Relaxed structures: MnTe2

Films of MnTe2 with (001) faces were cut to different thicknesses. Each has the bulk's composition, and bare surfaces. The in-plane lattice was held at the bulk's, and all atoms relaxed.

MnTe2 (Pa-3), spin-polarized, relaxed in PBEsol (GPAW):
{"group": "Pa-3", "cell": {"a": 6.276}, "sites": [["Mn", "4a", 0, 0, 0], ["Te", "8c", 0.1337, 0.6337, 0.8663]]}

MnTe2 (Pa-3), spin-polarized, relaxed in PBE (SIESTA) (doubtful):
{"group": "Pa-3", "cell": {"a": 6.778}, "sites": [["Mn", "4a", 0, 0, 0], ["Te", "8c", 0.1338, 0.6338, 0.8662]]}

The (001) surface of MnTe2 (Pa-3), 6.3 Å film, spin-polarized, relaxed in PBEsol (GPAW):
12
Lattice="6.2761 0 0 0 6.2761 0 0 0 17.8158" pbc="T T F"
Te 5.374 2.19 6.277
Te 4.04 5.328 6.277
Mn 6.074 0.077 7.536
Mn 3.34 3.215 7.536
Te 2.266 0.871 7.802
Te 0.872 4.009 7.802
Te 5.404 0.871 10.014
Te 4.01 4.009 10.014
Mn 2.936 0.077 10.28
Mn 0.202 3.215 10.28
Te 2.236 2.19 11.538
Te 0.902 5.328 11.538

The (001) surface of MnTe2 (Pa-3), 6.3 Å film, spin-polarized, relaxed in PBE (SIESTA) (doubtful):
12
Lattice="6.7784 0 0 0 6.7784 0 0 0 17.8158" pbc="T T F"
Te 5.867 2.432 6.246
Te 4.3 5.821 6.246
Mn 6.511 0.077 7.56
Mn 3.657 3.466 7.56
Te 2.482 0.88 7.654
Te 0.907 4.269 7.654
Te 5.871 0.88 10.162
Te 4.296 4.269 10.162
Mn 3.121 0.077 10.256
Mn 0.268 3.466 10.256
Te 2.478 2.432 11.57
Te 0.911 5.821 11.57

The (001) surface of MnTe2 (Pa-3), 12.6 Å film, spin-polarized, relaxed in PBEsol (GPAW):
24
Lattice="6.2761 0 0 0 6.2761 0 0 0 24.0918" pbc="T T F"
Te 5.395 2.07 6.275
Te 4.019 5.208 6.275
Mn 3.283 3.028 7.446
Mn 6.131 6.167 7.446
Te 2.302 0.687 8.062
Te 0.836 3.825 8.062
Te 5.389 1.03 9.741
Te 4.025 4.168 9.741
Mn 3.115 0.152 10.461
Mn 0.023 3.29 10.461
Te 2.312 2.446 11.291
Te 0.827 5.584 11.291
Te 5.45 2.446 12.8
Te 3.965 5.584 12.8
Mn 6.253 0.152 13.631
Mn 3.161 3.29 13.631
Te 2.251 1.03 14.351
Te 0.887 4.168 14.351
Te 5.44 0.687 16.03
Te 3.974 3.825 16.03
Mn 0.145 3.028 16.646
Mn 2.993 6.167 16.646
Te 2.257 2.07 17.817
Te 0.881 5.208 17.817

The (001) surface of MnTe2 (Pa-3), 12.6 Å film, spin-polarized, relaxed in PBE (SIESTA) (doubtful):
24
Lattice="6.7784 0 0 0 6.7784 0 0 0 24.0918" pbc="T T F"
Te 5.852 2.318 5.982
Te 4.315 5.707 5.982
Mn 3.564 3.325 7.122
Mn 6.603 6.715 7.122
Te 2.479 0.788 7.627
Te 0.91 4.177 7.627
Te 5.855 1.01 9.55
Te 4.313 4.399 9.55
Mn 3.333 0.124 10.279
Mn 0.057 3.513 10.279
Te 2.509 2.602 11.248
Te 0.88 5.992 11.248
Te 5.899 2.602 12.844
Te 4.269 5.992 12.844
Mn 6.722 0.124 13.813
Mn 3.446 3.513 13.813
Te 2.465 1.01 14.542
Te 0.924 4.399 14.542
Te 5.869 0.788 16.465
Te 4.299 4.177 16.465
Mn 0.175 3.325 16.97
Mn 3.214 6.715 16.97
Te 2.463 2.318 18.11
Te 0.926 5.707 18.11
